Crystal record: NiCuGa (Amm2)

This crystal was built from NiZnGa (Amm2) by replacing Zn by Cu.

The DFT code relaxed the cell in r2SCAN, with the DFT code's soft PAW datasets, plane waves to 500 eV, Gaussian smearing of 0.1 eV. A copy was also relaxed with the hybrid HSE06, PBEsol and the machine-learned potential PET-OMat-S.

Computing times, on virtual CPUs of a shared AMD EPYC server
Method | k-points | One run
r2SCAN | 9×8×8 | 78 s on 1 CPU
PBEsol | 9×8×8 | 48 s on 1 CPU
r2SCAN+rVV10 | 9×8×8 | 42 s on 1 CPU
HSE06 | 7×7×7 | 76 s on 4 CPUs
HSE12s | 7×7×7 | 79 s on 4 CPUs
PET-OMat-S | n/a | under 1 s on 1 CPU
One run is the wall time to compute the 6-atom cell from scratch, at fixed geometry with those k-points, plus any analysis of its bands, orbitals and charges, which differs between methods.

The properties listed below are for a state with no moment on Ni. HSE06 tends to make a metal's bands too wide and its moments too large, so a GGA is often nearer to measurement. The density of states is a broadened average over interpolated bands, and can be 20% or more from the value at the Fermi level itself. A review of the runs doubts the density of states from HSE06 and HSE12s, as the k-mesh, or the interpolation on it, may be too coarse.

The crystal is orthorhombic, Amm2 (No. 38), with a = 4.047 Å, b = 5.012 Å, c = 8.264 Å. Its sites are Ni 4d (0, 0.252, 0.500); Cu 2a (0, 0, 0.746), 2b (1/2, 0, 0.553); Ga 2a (0, 0, 0.254), 2b (1/2, 0, 0.952).

Property | r2SCAN | HSE06 | PBEsol | PET-OMat-S
Formation energy (eV/atom) | −0.142 | −0.149 | −0.157 | −0.143
Volume per atom (Å³) | 13.97 | 14.28 | 13.81 | 14.45
Bulk modulus (GPa) | n/a | n/a | 132 | 108
Density of states at E_F (states/eV per atom) | 0.36 | 0.30 | 0.38 | n/a
Shear modulus (GPa) | n/a | n/a | 57 | 44
Debye temperature from elasticity (K) | n/a | n/a | 379 | 337
Highest phonon at Γ (cm⁻¹) | 323 | n/a | 328 | 304

It has no band gap in r2SCAN, and the states at the Fermi level are mainly Ni d and Ga p. It has none in HSE06 or HSE12s either.

At 0 K, r2SCAN finds no imaginary vibration at the zone centre.